Relaxed structures: AlTaO4

Biaxial strain was applied to AlTaO4 in the (001) plane. Positive strain is tensile. The atoms and the rest of the lattice relaxed, so that the only stress is the imposed one.

AlTaO4 (Pbcn), -1% biaxial strain in the (001) plane, relaxed in PBEsol (VASP):
{"group": "Pbcn", "cell": {"a": 4.43, "b": 11.185, "c": 4.808}, "sites": [["Al", "4c", 0, 0.4358, 0.25], ["O", "8d", 0.2282, 0.3128, 0.0815], ["O", "8d", 0.2331, 0.4426, 0.5759], ["Ta", "4c", 0, 0.1691, 0.25]]}

AlTaO4 (Pbcn), -0.5% biaxial strain in the (001) plane, relaxed in PBEsol (VASP):
{"group": "Pbcn", "cell": {"a": 4.452, "b": 11.241, "c": 4.788}, "sites": [["Al", "4c", 0, 0.4354, 0.25], ["O", "8d", 0.2273, 0.3126, 0.0812], ["O", "8d", 0.2331, 0.4425, 0.5765], ["Ta", "4c", 0, 0.1689, 0.25]]}

AlTaO4 (Pbcn), +0.5% biaxial strain in the (001) plane, relaxed in PBEsol (VASP):
{"group": "Pbcn", "cell": {"a": 4.497, "b": 11.354, "c": 4.747}, "sites": [["Al", "4c", 0, 0.4346, 0.25], ["O", "8d", 0.2256, 0.3123, 0.0807], ["O", "8d", 0.2331, 0.4424, 0.5776], ["Ta", "4c", 0, 0.1686, 0.25]]}

AlTaO4 (Pbcn), +1% biaxial strain in the (001) plane, relaxed in PBEsol (VASP):
{"group": "Pbcn", "cell": {"a": 4.519, "b": 11.411, "c": 4.726}, "sites": [["Al", "4c", 0, 0.4342, 0.25], ["O", "8d", 0.2249, 0.3121, 0.0804], ["O", "8d", 0.2332, 0.4423, 0.5781], ["Ta", "4c", 0, 0.1683, 0.25]]}

AlTaO4 (Pbcn), +1% biaxial strain in the (001) plane, other dimensions held, relaxed in PBEsol (VASP):
{"group": "Pbcn", "cell": {"a": 4.519, "b": 11.411, "c": 4.767}, "sites": [["Al", "4c", 0, 0.4346, 0.25], ["O", "8d", 0.2247, 0.3122, 0.0798], ["O", "8d", 0.2332, 0.442, 0.5782], ["Ta", "4c", 0, 0.1687, 0.25]]}
